Orthorhombic Rb4MnFe3F12 from first principles

The starting structure is that of K4MgCu3F12 (Cmmm), with Cu replaced by Fe, Mg replaced by Mn, and K replaced by Rb.

VASP relaxed the atoms and the lattice in PBE+U, with PBE PAW potentials (F, Mn_pv, Fe_pv, Rb_sv), a 520 eV cutoff, Gaussian smearing of 0.05 eV, U = 3.9 eV on Mn d, U = 5.3 eV on Fe d and 3×3×5 k-points along the computed cell's own vectors. r2SCAN was run once at that geometry, with no U, from the same starting spins. The spins are collinear and spin–orbit coupling is left out, so no moment has an orbital part. An atom's moment is the part within a sphere round it, so the atoms' moments needn't add up to the cell's. In a test, such moments on V to Ni lay typically 0.2 to 0.4 μB from measured ordered moments. In a test, a search of spin orders like the one below ended with antiparallel spins for three in four known antiferromagnets, and with parallel ones for seven in eight ferromagnets.

Computing times, on virtual CPUs of a shared server
Method | k-points | Work | Runs | Total CPU time
PBE+U (VASP) | 3×3×5 | 1 cell of 20 atoms, relaxed | 7 | 4.2 h
r2SCAN (VASP) | 3×3×5 | 1 cell of 20 atoms, fixed geometry | 1 | 2 h
A total includes any relaxation, mostly from another method's geometry, and further runs for band edges, spin states, other properties or references, whose cells and meshes can differ.

The PBE+U formation energy is against the pure elements, each relaxed by the same method but with no U on Mn or Fe. It includes the fitted corrections of Wang et al. (2021) that the Materials Project uses: −0.462 eV for each F, −1.668 eV for each Mn and −2.256 eV for each Fe. In a test on known compounds, such values lay typically 0.05 eV per atom from measured enthalpies, and over 0.18 in one case of ten. It doesn't show whether the crystal is stable against other compounds.

Property | Method and value
Net spin moment of the 20-atom cell | PBE+U gives 17.00 μB, r2SCAN gives 17.00 μB
Formation energy | PBE+U gives −2.850 eV/atom
Volume | PBE+U gives 15.50 Å³ per atom

In PBE+U the state given has parallel spins, and a gap at the computed k-points. Its spins started with sizes of 5 μB on Mn and 5 μB on Fe. The crystal was first relaxed from a start with parallel spins, and two other patterns of signs were then tried at that geometry. The first state is the one given. The nearest other had antiparallel spins that don't cancel, with a net moment of 7.00 μB for this cell, and lay 270 meV per atom of Fe or Mn above it. An order that wasn't tried may lie lower. The relaxation kept the symmetry of the atoms and their starting spins. Any distortions of under 0.02 Å were then averaged out.

The crystal is orthorhombic (Cmmm). Its 20-atom cell in fractional coordinates:
a, b, c = 9.418, 9.418, 4.302 Å; α, β, γ = 90°, 90°, 125.66°
F 0.2505 0.2505 0
F 0 0.5 0
F 0.7495 0.7495 0
F 0.5 0 0
F 0.6243 0.3757 0
F 0.3757 0.6243 0
F 0.1289 0.8711 0
F 0.8711 0.1289 0
F 0.5 0.5 0.5
F 0.2523 0.7477 0.5
F 0 0 0.5
F 0.7477 0.2523 0.5
Mn 0 0 0
Fe 0.7487 0.2513 0
Fe 0.5 0.5 0
Fe 0.2513 0.7487 0
Rb 0.8766 0.6233 0.5
Rb 0.6233 0.8766 0.5
Rb 0.3767 0.1234 0.5
Rb 0.1234 0.3767 0.5

Spin moments in μB, in the same order of atoms:
PBE+U: 0.04 0.03 0.04 0.03 0.04 0.04 0.04 0.04 0.03 0.03 0.04 0.03 4.69 3.80 3.80 3.80 0.00 0.00 0.00 0.00
r2SCAN: 0.06 0.05 0.06 0.05 0.07 0.07 0.07 0.07 0.07 0.05 0.05 0.05 4.64 3.72 3.73 3.72 0.00 0.00 0.00 0.00